Relaxed structures: TlF

In TlF, every Tl atom was replaced by K or Ag. Each began in the structure of TlF, and the atoms and the lattice relaxed within its symmetry.

KF (Fm-3m), held on the lattice of TlF, relaxed in PBEsol (VASP):
{"group": "Fm-3m", "cell": {"a": 5.518}, "sites": [["F", "4b", 0, 0, 0.5], ["K", "4a", 0, 0, 0]]}
